Monoclinic Sc5SiSe2S2 from first principles

This crystal was modelled from Sc5SiSe4 (I4/m) by replacing 50% of the Se by S in an ordered pattern.

We optimised the atoms and lattice with plane-wave r2SCAN in our DFT code, keeping the symmetry. For comparison we relaxed it with the hybrid HSE06 (our DFT code) and PBEsol (our DFT code).

Computing times, on virtual CPUs of a shared AMD EPYC server
Method | k-points | One run
r2SCAN (our DFT code) | 7×7×7 | 2.1 min on 1 CPU
PBEsol (our DFT code) | 7×7×7 | 77 s on 1 CPU
SCAN (VASP) | 7×7×7 | not given
MS1 (VASP) | 7×7×7 | not given
HSE06 (our DFT code) | 7×7×7 | 91 s on 8 CPUs
HSE12s (our DFT code) | 7×7×7 | 1.7 min on 8 CPUs
One run is the wall time to compute the 10-atom cell from scratch, at fixed geometry with those k-points, plus any analysis of its bands, orbitals and charges, which differs between methods.

The formation energy's elemental references include the S8 molecule. HSE06 tends to make a metal's bands too wide and its moments too large, so a GGA is often nearer to measurement. The density of states is a broadened average over interpolated bands, and can be 20% or more from the value at the Fermi level itself.

The crystal is monoclinic (C2/m). Its primitive cell in JSON:
{"lattice_angstrom": [[-4.2568, 4.2353, 2.6823], [4.2568, -4.2353, 2.6823], [4.266, 4.2444, -2.6823]], "species": ["Si", "Sc", "Sc", "Sc", "Sc", "Sc", "S", "S", "Se", "Se"], "fractional": [[0.5, 0.5, 0.0], [0.0, 0.0, 0.0], [0.2026, 0.4127, 0.6154], [0.7974, 0.5873, 0.3846], [0.6046, 0.214, 0.8186], [0.3954, 0.786, 0.1814], [0.0967, 0.7, 0.7967], [0.9033, 0.3, 0.2033], [0.3044, 0.1009, 0.4053], [0.6956, 0.8991, 0.5947]]}

Property | r2SCAN | HSE06 | PBEsol
Formation energy (eV/atom) | −1.789 | −1.726 | −1.658
Volume per atom (Å³) | 19.39 | 19.18 | 18.65
Bulk modulus (GPa) | 90 | n/a | 94
Density of states within 0.4 eV of E_F (states/eV per atom) | 0.44 | 0.36 | 0.43

It has no band gap in r2SCAN, and the states at the Fermi level are mainly Sc d. It has none in HSE06 or HSE12s either.

At 0 K, PBEsol finds no imaginary vibration at the zone centre. Its r2SCAN energy of mixing from Sc5SiSe4 and Sc5SiS4 in the I4/m structure is +10 meV/atom.